Monoclinic NbMoHfTiO8 from first principles

This crystal was built from NbWTi2O8 (C222; itself made from TiO2 by substitution) by replacing W by Mo, then replacing 50% of the Ti by Hf in an ordered pattern.

How was it computed?
The geometry is from r2SCAN (VASP, 520 eV cutoff) under symmetry constraints. Single-point runs followed with the hybrid HSE06 (VASP). Values from PBEsol (VASP) follow a separate relaxation.

Computing times, on virtual CPUs of a shared Intel Xeon server
Method | k-points | One run
r2SCAN (VASP) | 7×7×6 | not given
r2SCAN (GPAW) | 7×7×6 | 19 min on 8 CPUs
PBEsol (VASP) | 7×7×6 | not given
LAK (VASP) | 7×7×6 | not given
HSE06 (VASP) | 4×4×3 | not given
One run is the wall time to compute the 12-atom cell from scratch, at fixed geometry with those k-points, plus any analysis of its bands, orbitals and charges, which differs between methods.

The spins were started parallel, and another order may lie lower.

Where are the atoms?
The crystal is monoclinic (P2). Its primitive cell in POSCAR format:
NbMoHfTiO8
1.0
-5.7915 0.1029 0
2.9669 -4.8799 0
0 0 5.5532
O Hf Ti Nb Mo
8 1 1 1 1
Direct
0.7003 0.2914 0.4939
0.2149 0.2999 0.7411
0.2997 0.7086 0.4939
0.7851 0.7001 0.7411
0.2171 0.7973 0.008
0.6923 0.7924 0.2573
0.7829 0.2027 0.008
0.3077 0.2076 0.2573
0 0.5 0.7529
0.5 0 0.242
0.5 0.5 0.4979
0 0 0.0067

What is known of its stability?
At 0 K, the machine-learned potential PET-OMat-S finds no imaginary vibration at the zone centre.

What does the calculation predict?
Property | Method and value
Band gap (eV) | r2SCAN gives 0.27, HSE06 gives 1.20, PBEsol gives 0.00
Formation energy (eV/atom) | r2SCAN gives −3.008, PBEsol gives −2.776
Spin moment per atom (μB) | r2SCAN gives 0.25, HSE06 gives 0.25, PBEsol gives 0.22
Volume per atom (Å³) | r2SCAN gives 12.94, PBEsol gives 12.68

The r2SCAN gap is so narrow that the bands may be crossed or inverted.